Crystal record: KNaTl2Si2 (P4mm)

KNaTl2Si2 was built from KNaAl2Si2 (P4mm) by replacing Al by Tl.

How was it computed?
The geometry is from r2SCAN (our DFT code, 500 eV cutoff) under symmetry constraints. Single-point runs followed with the hybrid HSE06 (VASP). Values from PBEsol (our DFT code) follow a separate relaxation.

Computing times, on virtual CPUs of a shared AMD EPYC server
Method | k-points | One run
r2SCAN (our DFT code) | 9×9×5 | 46 s on 1 CPU
r2SCAN (VASP) | 9×9×5 | not given
PBEsol (our DFT code) | 9×9×5 | 36 s on 1 CPU
LAK (VASP) | 9×9×5 | not given
HSEsol (VASP) | 5×5×3 | not given
HSE06 (VASP) | 8×8×6 | not given
One run is the wall time to compute the 6-atom cell from scratch, at fixed geometry with those k-points, plus any analysis of its bands, orbitals and charges, which differs between methods. HSE06 (VASP) takes its exact exchange from every second k-point along each axis.

HSE06 tends to make a metal's bands too wide and its moments too large, so a GGA is often nearer to measurement. The density of states is a broadened average over interpolated bands, and can be 20% or more from the value at the Fermi level itself.

Where are the atoms?
data_KNaTl2Si2
_symmetry_space_group_name_H-M 'P4mm'
_symmetry_Int_Tables_number 99
_cell_length_a 4.657
_cell_length_b 4.657
_cell_length_c 7.8
_cell_angle_alpha 90
_cell_angle_beta 90
_cell_angle_gamma 90
loop_
_atom_site_label
_atom_site_fract_x
_atom_site_fract_y
_atom_site_fract_z
Na1 0.5 0.5 0.2889
Tl1 0 0.5 0.6326
Si1 0 0 0.4157
Si2 0.5 0.5 0.8522
K1 0 0 0.9868

What does the calculation predict?
Property | Method and value
Formation energy (eV/atom) | r2SCAN gives 0.173, PBEsol gives 0.172
Volume per atom (Å³) | r2SCAN gives 28.19, PBEsol gives 27.49
Bulk modulus (GPa) | PBEsol gives 27
Density of states at E_F (states/eV per atom) | r2SCAN gives 0.25, HSE06 gives 0.14, PBEsol gives 0.27
Shear modulus (GPa) | PBEsol gives 9

It has no band gap in r2SCAN. It has none in HSE06 either. With 13×13×7 k-points in place of 9×9×5, r2SCAN gives a density of states at E_F of 0.29 states/eV per atom. TM in the program VASP has no result, as its relaxation didn't settle in 14 steps.

What is known of its stability?
At 0 K, PBEsol finds no imaginary vibration at the zone centre. In r2SCAN it is unstable against its elements.